Relaxed structures: SnSiO4

Biaxial strain was applied to SnSiO4 in the (100) plane. Positive strain is tensile. Indices refer to the conventional cell of the ordered crystal (C2/m). The atoms and the rest of the lattice relaxed, so that the only stress is the imposed one.

SnSiO4 (C2/m), -2% biaxial strain in the (100) plane, relaxed in PBEsol:
{"group": "C2/m", "cell": {"a": 12.151, "b": 5.689, "c": 7.969, "beta": 125.55}, "sites": [["O", "2a", 0, 0, 0], ["O", "2c", 0, 0, 0.5], ["O", "4i", 0.2181, 0, 0.9926], ["O", "8j", 0.2194, 0.2305, 0.2838], ["Si", "4i", 0.1629, 0, 0.135], ["Sn", "4i", 0.1877, 0, 0.7255]]}

SnSiO4 (C2/m), -1% biaxial strain in the (100) plane, relaxed in PBEsol:
{"group": "C2/m", "cell": {"a": 12.139, "b": 5.747, "c": 8.05, "beta": 126.0}, "sites": [["O", "2a", 0, 0, 0], ["O", "2c", 0, 0, 0.5], ["O", "4i", 0.2183, 0, 0.9923], ["O", "8j", 0.221, 0.2293, 0.2815], ["Si", "4i", 0.164, 0, 0.1342], ["Sn", "4i", 0.1883, 0, 0.7279]]}

SnSiO4 (C2/m), +1% biaxial strain in the (100) plane, relaxed in PBEsol:
{"group": "C2/m", "cell": {"a": 12.109, "b": 5.864, "c": 8.213, "beta": 126.81}, "sites": [["O", "2a", 0, 0, 0], ["O", "2c", 0, 0, 0.5], ["O", "4i", 0.2186, 0, 0.9912], ["O", "8j", 0.224, 0.2268, 0.2766], ["Si", "4i", 0.166, 0, 0.1322], ["Sn", "4i", 0.1894, 0, 0.7322]]}

SnSiO4 (C2/m), +2% biaxial strain in the (100) plane, relaxed in PBEsol:
{"group": "C2/m", "cell": {"a": 12.09, "b": 5.922, "c": 8.294, "beta": 127.18}, "sites": [["O", "2a", 0, 0, 0], ["O", "2c", 0, 0, 0.5], ["O", "4i", 0.2186, 0, 0.9905], ["O", "8j", 0.2255, 0.2257, 0.274], ["Si", "4i", 0.167, 0, 0.1311], ["Sn", "4i", 0.19, 0, 0.7342]]}

SnSiO4 (C2/m), +2% biaxial strain in the (100) plane, other dimensions held, relaxed in PBEsol:
{"group": "C2/m", "cell": {"a": 12.211, "b": 5.922, "c": 8.294, "beta": 126.96}, "sites": [["O", "2a", 0, 0, 0], ["O", "2c", 0, 0, 0.5], ["O", "4i", 0.2142, 0, 0.9855], ["O", "8j", 0.2245, 0.226, 0.2716], ["Si", "4i", 0.1653, 0, 0.1287], ["Sn", "4i", 0.1888, 0, 0.7317]]}
